Crystal record: ScAg2CoF7 (Imma)

The starting structure is that of Ag2NiInF7 (Imma), with Ni replaced by Co, and In replaced by Sc.

VASP relaxed the atoms and the lattice in PBE+U, with PBE PAW potentials (F, Sc_sv, Co, Ag), a 520 eV cutoff, Gaussian smearing of 0.05 eV, U = 3.32 eV on Co d and 4×4×4 k-points along the computed cell's own vectors. r2SCAN was run once at that geometry, with no U, from the same starting spins. The spins are collinear and spin–orbit coupling is left out, so no moment has an orbital part. An atom's moment is the part within a sphere round it, so the atoms' moments needn't add up to the cell's. In a test, such moments on V to Ni lay typically 0.2 to 0.4 μB from measured ordered moments. In a test, a search of spin orders like the one below ended with antiparallel spins for three in four known antiferromagnets, and with parallel ones for seven in eight ferromagnets.

Computing times, on virtual CPUs of a shared server
Method | k-points | Work | Runs | Total CPU time
PBE+U (VASP) | 4×4×4 | 1 cell of 22 atoms, relaxed | 5 | 6.7 h
r2SCAN (VASP) | 4×4×4 | 1 cell of 22 atoms, fixed geometry | 1 | 2.6 h
A total includes any relaxation, mostly from another method's geometry, and further runs for band edges, spin states, other properties or references, whose cells and meshes can differ.

The PBE+U formation energy is against the pure elements, each relaxed by the same method but with no U on Co. It includes the fitted corrections of Wang et al. (2021) that the Materials Project uses: −0.462 eV for each F and −1.638 eV for each Co. In a test on known compounds, such values lay typically 0.05 eV per atom from measured enthalpies, and over 0.18 in one case of ten. It doesn't show whether the crystal is stable against other compounds.

The crystal is orthorhombic (Imma). Its 22-atom cell in extended XYZ format, in Å:
22
Lattice="-3.7847 5.3635 3.9822 3.7847 -5.3635 3.9822 3.7847 5.3635 -3.9822" pbc="T T T"
F 3.785 1.01 1.811
F 3.785 4.353 1.811
F 5.274 1.261 -0.545
F 2.295 4.103 -0.545
F 1.49 -1.261 3.437
F 2.295 1.261 -0.545
F 1.49 4.103 4.528
F 2.295 6.624 0.545
F 1.49 1.261 4.528
F -1.49 4.103 4.528
F 3.785 -2.682 2.658
F 0 4.353 2.171
F 0 1.01 2.171
F 0 8.045 1.324
Sc 3.785 0 0
Sc 0 0 3.982
Co 1.892 2.682 -1.991
Co 1.892 -2.682 1.991
Ag 0 5.364 0
Ag 0 0 0
Ag 1.892 2.682 1.991
Ag -1.892 2.682 1.991

Spin moments in μB, in the same order of atoms:
PBE+U: 0.00 0.00 −0.02 0.02 −0.02 0.02 0.02 −0.02 0.02 −0.02 0.00 0.00 0.00 0.00 0.00 0.00 2.79 −2.79 0.00 0.00 0.00 0.00
r2SCAN: 0.00 0.00 −0.03 0.03 −0.03 0.03 0.03 −0.03 0.03 −0.03 0.00 0.00 0.00 0.00 0.00 0.00 2.76 −2.76 0.00 0.00 0.00 0.00

Property | Method and value
Net spin moment of the 22-atom cell | PBE+U gives 0.00 μB, r2SCAN gives 0.00 μB
Formation energy | PBE+U gives −2.641 eV/atom
Volume | PBE+U gives 14.70 Å³ per atom

In PBE+U the state given has antiparallel spins that cancel, and a gap at the computed k-points. Its spins started with sizes of 4 μB on Co. The crystal was first relaxed from a start with parallel spins, and one other pattern of signs was then tried at that geometry. That lay 7 meV per atom of Co below the first state, so it was relaxed in its turn and is the one given. The first had parallel spins, with a net moment of 6.00 μB for this cell. So small a difference leaves the true order open. The relaxation kept the symmetry of the atoms and their starting spins. Any distortions of under 0.02 Å were then averaged out.

The measured lattice constant a is 7.497 Å (quoted by Cai et al., 2009), while PBE+U gives 7.569 Å. The measured lattice constant c is 7.789 Å (quoted by Cai et al., 2009), while PBE+U gives 7.964 Å. The measured lattice constant b is 10.64 Å (quoted by Cai et al., 2009), while PBE+U gives 10.727 Å.